Relaxed structures: Sn2Ge3SeTe4

In Sn2Ge3SeTe4, every Ge atom was replaced by Zn, Cd or Pb. Each began in the structure of Sn2Ge3SeTe4, and the atoms and the lattice relaxed within its symmetry.

Sn2Ge3SeTe4 (R3m), relaxed in rVV10:
{"group": "R3m", "cell": {"a": 4.333, "c": 55.707}, "sites": [["Ge", "3a", 0, 0, 0.2008], ["Ge", "3a", 0, 0, 0.599], ["Ge", "3a", 0, 0, 0.9974], ["Se", "3a", 0, 0, 0.1056], ["Sn", "3a", 0, 0, 0.4], ["Sn", "3a", 0, 0, 0.7986], ["Te", "3a", 0, 0, 0.3041], ["Te", "3a", 0, 0, 0.5076], ["Te", "3a", 0, 0, 0.7021], ["Te", "3a", 0, 0, 0.9058]]}

Sn2Zn3SeTe4 (R-3m), relaxed in r2SCAN+rVV10:
{"group": "R-3m", "cell": {"a": 4.147, "c": 50.991}, "sites": [["Se", "3b", 0, 0, 0.5], ["Sn", "6c", 0, 0, 0.2012], ["Te", "6c", 0, 0, 0.0942], ["Te", "6c", 0, 0, 0.3013], ["Zn", "3a", 0, 0, 0], ["Zn", "6c", 0, 0, 0.3953]]}

Sn2Cd3SeTe4 (R-3m), relaxed in r2SCAN+rVV10:
{"group": "R-3m", "cell": {"a": 4.317, "c": 52.269}, "sites": [["Cd", "3b", 0, 0, 0.5], ["Cd", "6c", 0, 0, 0.1012], ["Se", "3a", 0, 0, 0], ["Sn", "6c", 0, 0, 0.3014], ["Te", "6c", 0, 0, 0.2], ["Te", "6c", 0, 0, 0.4011]]}

Sn2Pb3SeTe4 (R3m), relaxed in rVV10 (doubtful):
{"group": "R3m", "cell": {"a": 4.575, "c": 56.099}, "sites": [["Pb", "3a", 0, 0, 0.398], ["Pb", "3a", 0, 0, 0.8008], ["Pb", "3a", 0, 0, 0.9952], ["Se", "3a", 0, 0, 0.8978], ["Sn", "3a", 0, 0, 0.2023], ["Sn", "3a", 0, 0, 0.5937], ["Te", "3a", 0, 0, 0.0992], ["Te", "3a", 0, 0, 0.2934], ["Te", "3a", 0, 0, 0.5022], ["Te", "3a", 0, 0, 0.6964]]}

Sn2Pb3SeTe4 (R3m), relaxed in r2SCAN+rVV10:
{"group": "R3m", "cell": {"a": 4.494, "c": 55.056}, "sites": [["Pb", "3a", 0, 0, 0.0051], ["Pb", "3a", 0, 0, 0.1988], ["Pb", "3a", 0, 0, 0.602], ["Se", "3a", 0, 0, 0.1023], ["Sn", "3a", 0, 0, 0.4066], ["Sn", "3a", 0, 0, 0.7973], ["Te", "3a", 0, 0, 0.3038], ["Te", "3a", 0, 0, 0.4973], ["Te", "3a", 0, 0, 0.7072], ["Te", "3a", 0, 0, 0.9007]]}

Sn2Cd3SeTe4 (R-3m), held on the lattice of Sn2Ge3SeTe4, relaxed in rVV10:
{"group": "R-3m", "cell": {"a": 4.332, "c": 55.772}, "sites": [["Cd", "3a", 0, 0, 0], ["Cd", "6c", 0, 0, 0.3983], ["Se", "3b", 0, 0, 0.5], ["Sn", "6c", 0, 0, 0.1991], ["Te", "6c", 0, 0, 0.0985], ["Te", "6c", 0, 0, 0.3001]]}

Sn2Cd3SeTe4 (R-3m), held on the lattice of Sn2Ge3SeTe4, relaxed in r2SCAN+rVV10:
{"group": "R-3m", "cell": {"a": 4.233, "c": 54.479}, "sites": [["Cd", "3b", 0, 0, 0.5], ["Cd", "6c", 0, 0, 0.1016], ["Se", "3a", 0, 0, 0], ["Sn", "6c", 0, 0, 0.301], ["Te", "6c", 0, 0, 0.1998], ["Te", "6c", 0, 0, 0.4014]]}
